Relaxed structures from a DFT study of interstitial Mg in SnO2 (P42/mnm)

They can include metastable forms and reference structures, such as a clean host or a free molecule. Learned potentials proposed many of the starting structures, and made any amorphous part.

A periodic cell (MgO48Sn24, charge +2), relaxed in r2SCAN:
73
Lattice="9.5187 0 0 0 9.5187 0 0 0 9.6027" pbc="T T T"
Mg 2.378 0.024 0.003
Sn 9.235 0.108 0
O 6.3 1.482 0
O 1.327 1.609 0.001
O 3.319 3.331 0
O 8.097 3.291 0
Sn 4.764 4.8 0
Sn 9.51 4.766 0
O 1.436 6.234 0
O 6.178 6.272 0
O 3.428 7.957 0
O 7.981 8.079 0
Sn 5.04 9.458 0
O 3.713 0.82 1.448
O 1.042 8.744 1.449
Sn 2.388 2.504 1.625
Sn 7.131 2.459 1.629
O 0.941 3.917 1.621
O 5.695 3.886 1.59
O 3.816 5.649 1.622
O 8.577 5.676 1.591
Sn 2.368 7.062 1.624
Sn 7.144 7.107 1.629
O 8.53 0.949 1.668
O 5.742 8.615 1.668
Sn 0.045 0.021 3.196
Sn 4.71 0.024 3.196
O 1.463 1.5 3.174
O 6.13 1.509 3.176
O 3.359 3.293 3.217
O 8.062 3.311 3.226
Sn 4.787 4.779 3.221
Sn 9.487 4.785 3.221
O 1.396 6.273 3.217
O 6.213 6.253 3.226
O 3.292 8.065 3.174
O 8.144 8.054 3.176
O 3.776 0.911 4.801
O 8.588 0.913 4.802
Sn 2.367 2.405 4.801
Sn 7.114 2.352 4.801
O 0.94 3.875 4.801
O 5.705 3.854 4.801
O 3.817 5.691 4.801
O 8.57 5.709 4.802
Sn 2.389 7.16 4.802
Sn 7.161 7.211 4.802
O 5.687 8.649 4.801
O 0.98 8.655 4.801
Sn 0.045 0.021 6.408
Sn 4.71 0.024 6.406
O 1.463 1.5 6.429
O 6.13 1.509 6.427
O 3.359 3.293 6.386
O 8.063 3.31 6.376
Sn 4.787 4.779 6.382
Sn 9.487 4.785 6.382
O 1.396 6.273 6.387
O 6.213 6.252 6.377
O 3.291 8.065 6.428
O 8.144 8.054 6.427
O 8.529 0.948 7.935
O 5.742 8.614 7.935
Sn 2.389 2.503 7.978
Sn 7.131 2.459 7.973
O 0.941 3.917 7.982
O 5.694 3.886 8.013
O 3.816 5.65 7.981
O 8.577 5.676 8.012
Sn 2.368 7.063 7.979
Sn 7.144 7.107 7.974
O 3.714 0.82 8.155
O 1.043 8.745 8.155

A periodic cell (MgO96Sn48, charge +2), relaxed in r2SCAN:
145
Lattice="-9.5187 -9.5187 0 9.5187 -9.5187 0 0 -9.5187 9.6027" pbc="T T T"
O 1.326 -17.464 0
O -1.439 -15.76 0
Sn -4.756 -14.277 0
Sn -0.005 -14.279 0
Sn 4.764 -14.266 0
O -3.322 -12.796 0
O 1.448 -12.827 0
O -6.088 -11.092 0
O -1.494 -10.95 0
O 3.309 -10.984 0
Sn -4.474 -9.592 0
Mg -7.14 -9.519 0.002
Sn -0.002 -9.511 0
Sn 4.759 -9.525 0
Sn 9.232 -9.445 0
O 1.449 -8.053 0
O 6.252 -8.086 0
O -3.266 -8.023 0
O -6.211 -6.211 0
O -1.454 -6.205 0
O 3.309 -6.21 0
Sn -0.006 -4.771 0
O -3.307 -3.313 0
O 1.45 -3.308 0
O -1.494 -1.495 0
O -5.809 -8.72 1.45
O -8.471 -10.317 1.45
Sn -2.409 -16.628 1.616
Sn 2.382 -16.558 1.627
O -3.832 -15.186 1.597
O 0.919 -15.168 1.615
O -5.68 -13.388 1.615
O -0.929 -13.37 1.597
O 3.825 -13.367 1.605
Sn -7.143 -11.998 1.627
Sn -2.352 -11.927 1.616
Sn 2.373 -11.899 1.597
Sn 7.115 -11.925 1.614
O 0.917 -10.444 1.596
O 5.691 -10.446 1.603
O -0.933 -8.591 1.603
O 3.84 -8.592 1.596
Sn -2.357 -7.112 1.614
Sn 2.384 -7.138 1.597
O -3.835 -5.682 1.599
O 0.933 -5.67 1.605
O -0.925 -3.836 1.599
O -0.974 -18.108 1.663
O -3.788 -10.448 1.663
O -1.408 -20.502 3.173
Sn 0.039 -19.038 3.2
O -3.33 -17.572 3.205
O 1.472 -17.569 3.181
O -6.206 -15.737 3.2
O -1.462 -15.731 3.21
O 3.338 -15.75 3.217
Sn -4.743 -14.289 3.218
Sn -0.018 -14.266 3.218
Sn 4.77 -14.268 3.204
O -8.099 -12.806 3.218
O -3.299 -12.824 3.21
O 1.445 -12.819 3.2
O 6.215 -12.814 3.218
O -6.233 -10.987 3.181
O -1.431 -10.983 3.205
O 3.306 -10.976 3.194
Sn -4.8 -9.517 3.2
Sn 0.005 -9.516 3.199
Sn 4.752 -9.521 3.199
O -3.353 -8.053 3.173
O 1.452 -8.06 3.194
O -1.457 -6.223 3.218
Sn -0.012 -4.768 3.204
Sn -2.369 -21.394 4.802
Sn 2.385 -21.418 4.819
O -3.838 -19.951 4.807
O 0.948 -19.949 4.793
O -0.923 -18.123 4.796
O 3.809 -18.126 4.793
Sn -2.392 -16.68 4.801
Sn 2.373 -16.656 4.818
O -8.592 -15.199 4.803
O -3.829 -15.208 4.813
O 0.927 -15.199 4.8
O 5.689 -15.208 4.79
O -5.688 -13.357 4.8
O 3.831 -13.357 4.803
O -0.932 -13.347 4.813
O 8.587 -13.347 4.79
Sn -2.369 -11.875 4.801
Sn 2.385 -11.9 4.784
O -3.838 -10.433 4.796
O 0.948 -10.43 4.81
O -0.923 -8.604 4.807
O 3.809 -8.607 4.81
Sn -2.392 -7.162 4.801
Sn 2.373 -7.138 4.785
Sn -0.018 -23.785 6.385
O 1.445 -22.338 6.403
O -1.431 -20.501 6.398
O 3.306 -20.495 6.409
Sn -4.8 -19.036 6.402
Sn 0.005 -19.035 6.404
Sn 4.752 -19.04 6.404
O -3.353 -17.572 6.43
O 1.452 -17.579 6.409
O 6.188 -17.573 6.397
O -6.181 -15.75 6.385
O -1.457 -15.742 6.385
O 3.313 -15.737 6.403
O 8.056 -15.731 6.393
Sn -4.749 -14.268 6.399
Sn -0.012 -14.287 6.399
Sn 4.776 -14.289 6.385
O -3.303 -12.814 6.385
O 1.42 -12.806 6.385
O 6.22 -12.824 6.393
O -1.409 -10.984 6.43
O 3.285 -10.987 6.422
Sn 0.039 -9.52 6.402
O 1.472 -8.05 6.422
O -3.788 -19.967 7.94
O 8.544 -18.108 7.939
O 0.919 -24.687 7.988
O -0.929 -22.888 8.006
O 3.825 -22.885 7.998
Sn -2.352 -21.446 7.987
Sn 2.373 -21.418 8.006
O 0.917 -19.963 8.007
O 5.691 -19.964 8
O -0.933 -18.11 7.999
O 3.841 -18.111 8.007
Sn 2.384 -16.657 8.005
Sn -7.137 -16.559 7.976
Sn -2.357 -16.63 7.989
Sn 7.11 -16.628 7.987
O -3.835 -15.201 8.004
O 0.932 -15.189 7.998
O 5.686 -15.186 8.006
O -0.925 -13.355 8.004
O 3.838 -13.388 7.988
Sn 2.376 -11.997 7.976
Sn -2.404 -11.925 7.989
O -5.809 -18.238 8.153
O 1.047 -10.317 8.153

A periodic cell (MgO48Sn24, charge +2), relaxed in HSE06:
73
Lattice="9.5187 0 0 0 9.5187 0 0 0 9.6027" pbc="T T T"
Mg 2.378 0.023 0.003
Sn 9.231 0.099 0
O 6.295 1.486 0
O 1.332 1.605 0
O 3.313 3.327 0
O 8.093 3.292 0
Sn 4.768 4.795 0
Sn 9.507 4.769 0
O 1.442 6.238 0
O 6.182 6.272 0
O 3.422 7.959 0
O 7.981 8.075 0
Sn 5.041 9.467 0
O 3.718 0.822 1.451
O 1.037 8.743 1.452
Sn 2.383 2.507 1.625
Sn 7.132 2.457 1.627
O 0.935 3.918 1.619
O 5.693 3.886 1.593
O 3.821 5.647 1.618
O 8.58 5.677 1.593
Sn 2.373 7.058 1.626
Sn 7.142 7.107 1.627
O 8.537 0.943 1.66
O 5.737 8.62 1.659
Sn 0.039 0.025 3.2
Sn 4.717 0.02 3.199
O 1.464 1.503 3.175
O 6.136 1.51 3.176
O 3.352 3.291 3.214
O 8.058 3.308 3.224
Sn 4.786 4.78 3.22
Sn 9.489 4.784 3.221
O 1.403 6.274 3.214
O 6.216 6.256 3.224
O 3.292 8.062 3.175
O 8.139 8.054 3.176
O 3.783 0.907 4.801
O 8.587 0.915 4.801
Sn 2.368 2.405 4.802
Sn 7.113 2.356 4.802
O 0.937 3.876 4.802
O 5.699 3.859 4.801
O 3.82 5.689 4.801
O 8.575 5.705 4.802
Sn 2.388 7.159 4.801
Sn 7.161 7.208 4.801
O 5.687 8.649 4.802
O 0.974 8.657 4.802
Sn 0.039 0.026 6.403
Sn 4.717 0.021 6.404
O 1.464 1.503 6.428
O 6.136 1.51 6.427
O 3.352 3.291 6.389
O 8.059 3.308 6.379
Sn 4.786 4.78 6.383
Sn 9.489 4.784 6.383
O 1.403 6.274 6.389
O 6.216 6.256 6.379
O 3.292 8.063 6.427
O 8.139 8.054 6.426
O 8.536 0.943 7.942
O 5.737 8.62 7.944
Sn 2.383 2.506 7.978
Sn 7.132 2.457 7.976
O 0.935 3.918 7.985
O 5.693 3.886 8.01
O 3.821 5.647 7.984
O 8.58 5.677 8.009
Sn 2.373 7.059 7.977
Sn 7.142 7.107 7.975
O 3.719 0.822 8.151
O 1.037 8.744 8.152

A periodic cell (MgO48Sn24, charge +1, net moment 1 μB), relaxed in HSE06:
73
Lattice="9.5187 0 0 0 9.5187 0 0 0 9.6027" pbc="T T T"
Mg 2.378 0.023 0.002
Sn 9.236 0.105 0.001
O 6.294 1.485 0
O 1.33 1.609 0
O 3.317 3.331 0.001
O 8.097 3.29 0
Sn 4.764 4.799 0
Sn 9.51 4.766 0
O 1.439 6.233 0
O 6.178 6.274 0
O 3.426 7.955 0
O 7.982 8.078 0
Sn 5.038 9.459 -0.001
O 3.714 0.823 1.454
O 1.041 8.741 1.451
Sn 2.385 2.504 1.626
Sn 7.131 2.457 1.629
O 0.939 3.92 1.621
O 5.699 3.89 1.59
O 3.817 5.645 1.623
O 8.575 5.674 1.593
Sn 2.371 7.061 1.625
Sn 7.144 7.108 1.629
O 8.53 0.946 1.665
O 5.743 8.618 1.663
Sn 0.044 0.023 3.196
Sn 4.711 0.023 3.196
O 1.461 1.506 3.178
O 6.131 1.513 3.178
O 3.357 3.292 3.215
O 8.061 3.31 3.225
Sn 4.787 4.778 3.222
Sn 9.487 4.786 3.222
O 1.399 6.272 3.215
O 6.213 6.254 3.224
O 3.294 8.059 3.178
O 8.143 8.051 3.178
O 3.778 0.908 4.803
O 8.584 0.911 4.803
Sn 2.368 2.405 4.801
Sn 7.114 2.354 4.802
O 0.939 3.878 4.8
O 5.705 3.858 4.801
O 3.817 5.687 4.803
O 8.57 5.706 4.802
Sn 2.388 7.159 4.802
Sn 7.16 7.21 4.801
O 0.978 8.656 4.801
O 5.69 8.653 4.8
Sn 0.045 0.022 6.407
Sn 4.711 0.023 6.406
O 1.461 1.506 6.425
O 6.132 1.513 6.425
O 3.356 3.293 6.388
O 8.062 3.31 6.378
Sn 4.787 4.778 6.381
Sn 9.488 4.786 6.381
O 1.399 6.273 6.388
O 6.213 6.254 6.378
O 3.295 8.059 6.425
O 8.143 8.051 6.425
O 8.53 0.946 7.94
O 5.744 8.618 7.938
Sn 2.385 2.504 7.978
Sn 7.131 2.457 7.974
O 0.939 3.919 7.98
O 5.699 3.89 8.011
O 3.817 5.646 7.982
O 8.575 5.674 8.012
Sn 2.371 7.062 7.978
Sn 7.144 7.108 7.974
O 1.042 8.741 8.149
O 3.715 0.823 8.153

A periodic cell (MgO48Sn24, charge +2), relaxed in DD-RSH-CAM:
73
Lattice="9.5187 0 0 0 9.5187 0 0 0 9.6027" pbc="T T T"
Mg 2.378 0.023 0.002
Sn 9.245 0.079 0
O 6.296 1.491 0
O 1.353 1.592 0
O 3.303 3.332 0
O 8.081 3.301 0
Sn 4.772 4.788 0
Sn 9.502 4.776 0
O 1.453 6.232 0
O 6.194 6.263 0
O 3.403 7.973 0
O 7.978 8.073 0
Sn 5.03 9.485 0
O 3.723 0.824 1.452
O 1.033 8.741 1.453
O 8.544 0.943 1.647
Sn 2.376 2.504 1.623
Sn 7.133 2.455 1.628
O 0.925 3.913 1.615
O 5.689 3.882 1.597
O 3.831 5.651 1.615
O 8.585 5.682 1.597
Sn 2.38 7.06 1.622
Sn 7.141 7.11 1.627
O 5.731 8.622 1.648
Sn 0.034 0.03 3.198
Sn 4.721 0.015 3.199
O 1.463 1.507 3.179
O 6.149 1.503 3.179
O 3.336 3.299 3.21
O 8.054 3.311 3.222
Sn 4.782 4.78 3.219
Sn 9.492 4.785 3.219
O 1.42 6.266 3.21
O 6.221 6.254 3.221
O 3.293 8.057 3.178
O 8.125 8.061 3.179
O 3.796 0.908 4.801
O 8.593 0.922 4.801
Sn 2.372 2.402 4.801
Sn 7.113 2.364 4.801
O 0.93 3.873 4.802
O 5.691 3.86 4.802
O 3.826 5.691 4.801
O 8.584 5.704 4.801
Sn 2.385 7.163 4.802
Sn 7.161 7.2 4.802
O 5.682 8.642 4.802
O 0.959 8.656 4.802
Sn 0.034 0.03 6.405
Sn 4.721 0.015 6.404
O 1.463 1.507 6.424
O 6.149 1.503 6.424
O 3.336 3.298 6.393
O 8.054 3.31 6.381
Sn 4.782 4.78 6.384
Sn 9.492 4.785 6.384
O 1.42 6.266 6.393
O 6.221 6.254 6.382
O 3.293 8.057 6.425
O 8.125 8.061 6.424
O 8.544 0.943 7.955
Sn 2.376 2.503 7.98
Sn 7.133 2.455 7.975
O 0.925 3.913 7.988
O 5.689 3.882 8.007
O 3.831 5.651 7.987
O 8.585 5.682 8.006
Sn 2.38 7.061 7.981
Sn 7.141 7.11 7.976
O 5.731 8.622 7.955
O 3.724 0.824 8.15
O 1.033 8.741 8.151

A periodic cell (MgO48Sn24, charge +1, net moment 1 μB), relaxed in DD-RSH-CAM:
73
Lattice="9.5187 0 0 0 9.5187 0 0 0 9.6027" pbc="T T T"
Mg 2.378 0.023 0.002
Sn 9.239 0.085 0.001
O 6.293 1.493 0
O 1.349 1.59 0
O 3.307 3.335 0
O 8.085 3.302 0
Sn 4.773 4.788 0
Sn 9.502 4.776 0
O 1.449 6.23 0
O 6.189 6.262 0
O 3.406 7.974 0
O 7.981 8.071 0
Sn 5.036 9.48 -0.001
O 3.719 0.824 1.454
O 1.036 8.74 1.45
Sn 2.379 2.505 1.624
Sn 7.133 2.455 1.627
O 0.928 3.913 1.614
O 5.694 3.883 1.596
O 3.828 5.652 1.616
O 8.581 5.681 1.598
Sn 2.377 7.059 1.624
Sn 7.141 7.109 1.627
O 8.539 0.945 1.654
O 5.735 8.619 1.651
Sn 0.034 0.029 3.202
Sn 4.721 0.018 3.2
O 1.46 1.508 3.179
O 6.147 1.506 3.179
O 3.341 3.301 3.212
O 8.056 3.313 3.222
Sn 4.782 4.78 3.219
Sn 9.492 4.784 3.219
O 1.415 6.263 3.212
O 6.218 6.252 3.222
O 3.296 8.057 3.179
O 8.128 8.058 3.179
O 3.791 0.912 4.803
O 8.588 0.922 4.803
Sn 2.37 2.404 4.802
Sn 7.115 2.362 4.802
O 0.931 3.874 4.8
O 5.695 3.86 4.801
O 3.825 5.691 4.803
O 8.58 5.704 4.803
Sn 2.386 7.161 4.801
Sn 7.16 7.203 4.801
O 5.686 8.643 4.8
O 0.965 8.652 4.8
Sn 0.035 0.028 6.402
Sn 4.722 0.017 6.402
O 1.46 1.508 6.424
O 6.147 1.506 6.424
O 3.341 3.301 6.391
O 8.056 3.313 6.381
Sn 4.782 4.78 6.385
Sn 9.492 4.784 6.384
O 1.415 6.263 6.391
O 6.218 6.252 6.381
O 3.296 8.057 6.424
O 8.128 8.058 6.424
O 5.735 8.619 7.949
O 8.54 0.945 7.951
Sn 2.379 2.504 7.98
Sn 7.133 2.455 7.976
O 0.928 3.912 7.987
O 5.694 3.883 8.005
O 3.828 5.652 7.989
O 8.581 5.681 8.007
Sn 2.377 7.06 7.979
Sn 7.141 7.109 7.976
O 1.036 8.74 8.149
O 3.72 0.824 8.153
